Relaxed structures: MgAl2

Films of MgAl2 with (11-20) faces were cut to different thicknesses. Each has the bulk's composition, and bare surfaces. Indices refer to the conventional cell of the ordered crystal (P-3m1). On the cubic axes of the simpler crystal in which Mg and Al aren't told apart, (11-20) is of the type {110}. The in-plane lattice was held at the bulk's, and all atoms relaxed.

The (11-20) surface of MgAl2 (P-3m1), 4.4 Å film, relaxed in LDA (VASP):
9
Lattice="7.0908 0 0 0 5.0935 0 0 0 15.9409" pbc="T T F"
Mg 3.545 2.547 6.371
Al 1.09 0.799 6.587
Al 6.001 4.294 6.587
Mg 3.545 0 7.97
Al 5.939 1.73 7.97
Al 1.151 3.364 7.97
Al 1.09 0.799 9.354
Al 6.001 4.294 9.354
Mg 3.545 2.547 9.57

The (11-20) surface of MgAl2 (P-3m1), 5.9 Å film, relaxed in LDA (VASP):
12
Lattice="7.0908 0 0 0 5.0935 0 0 0 17.4113" pbc="T T F"
Mg 3.545 2.547 6.351
Al 1.103 0.816 6.601
Al 5.987 4.277 6.601
Mg 3.545 0 7.897
Al 5.922 1.709 7.958
Al 1.169 3.385 7.958
Al 1.169 0.838 9.454
Mg 3.545 2.547 9.514
Al 5.922 4.255 9.454
Al 5.987 1.73 10.81
Al 1.103 3.363 10.81
Mg 3.545 0 11.06

The (11-20) surface of MgAl2 (P-3m1), 7.4 Å film, relaxed in LDA (VASP):
15
Lattice="7.0908 0 0 0 5.0935 0 0 0 18.8818" pbc="T T F"
Mg 3.545 2.547 6.382
Al 1.098 0.868 6.716
Al 5.993 4.226 6.716
Mg 3.545 0 7.89
Al 5.952 1.706 8.032
Al 1.139 3.387 8.032
Al 1.131 0.861 9.441
Mg 3.545 2.547 9.441
Al 5.96 4.233 9.441
Al 5.952 1.706 10.85
Al 1.139 3.387 10.85
Mg 3.545 0 10.991
Al 1.098 0.868 12.166
Al 5.993 4.226 12.166
Mg 3.545 2.547 12.499
